Crystal record: ScMnCo4 (F-43m)

ScMnCo4 was modelled from ScMnFe4 (F-43m) by replacing Fe by Co.

How was it computed?
r2SCAN: meta-GGA DFT, gave the structure
HSE12s: hybrid DFT, relaxed for itself
PBEsol: plane-wave DFT, relaxed for itself

Computing times, on virtual CPUs of a shared AMD EPYC server
Method | k-points | One run
r2SCAN | 10×10×10 | 73 s on 1 CPU
PBEsol | 10×10×10 | 46 s on 1 CPU
r2SCAN+rVV10 | 10×10×10 | 46 s on 1 CPU
HSE12s | 8×8×8 | 72 s on 12 CPUs
PBEsol+DMFT (w2dynamics) | 10×10×10 | not given
One run is the wall time to compute the 6-atom cell from scratch, at fixed geometry with those k-points, plus any analysis of its bands, orbitals and charges, which differs between methods. DMFT's k-points and times are for primitive cells, which can have fewer atoms, and one run covers its bands and all the iterations of its loop.

The formation energy's elemental references include antiferromagnetic fcc Mn. HSE12s tends to make a metal's bands too wide and its moments too large, so a GGA is often nearer to measurement. HSE12s is a refit of the screened hybrid HSE06, with more exact exchange of half the range. The density of states is a broadened average over interpolated bands, and can be 20% or more from the value at the Fermi level itself. Bulk ScMnCo4 was computed with parallel spins. At its relaxed geometry under PBEsol, one antiparallel start ends about 120 meV per magnetic atom higher, and no other order was tried.

What does the calculation predict?
Formation energy (eV/atom): r2SCAN gives −0.267, PBEsol gives −0.155
Spin moment per atom (μB): r2SCAN gives 1.64, HSE12s gives 1.98, PBEsol gives 1.51
Volume per atom (Å³): r2SCAN gives 12.94, HSE12s gives 15.51, PBEsol gives 12.40
Bulk modulus (GPa): PBEsol gives 166
Density of states within 0.4 eV of E_F (states/eV per atom): r2SCAN gives 0.80, HSE12s gives 0.45, PBEsol gives 1.08

It has no band gap in r2SCAN, and the states at the Fermi level are mainly Co d. It has none in HSE12s either. The machine-learned potential MACE-MPA-0 disagrees on the bulk modulus, giving 123 GPa. Dynamical mean-field theory (PBEsol+DMFT in w2dynamics; U = 7.3 eV and J = 0.88 eV on Co d; U = 6 eV and J = 0.76 eV on Mn d) describes the paramagnet at 600 K. Such results depend on U and J. The paramagnet is a metal whose carriers scatter off the localised d electrons of Mn, so no mass enhancement is given. It has unscreened d moments of up to 3.8 μB.

What is known of its stability?
At 0 K, r2SCAN finds no imaginary vibration at the zone centre.

Where are the atoms?
data_ScMnCo4
_symmetry_space_group_name_H-M 'F-43m'
_symmetry_Int_Tables_number 216
_cell_length_a 6.771
_cell_length_b 6.771
_cell_length_c 6.771
_cell_angle_alpha 90
_cell_angle_beta 90
_cell_angle_gamma 90
loop_
_atom_site_label
_atom_site_fract_x
_atom_site_fract_y
_atom_site_fract_z
Sc1 0 0 0
Mn1 0.25 0.25 0.25
Co1 0.1246 0.1246 0.6246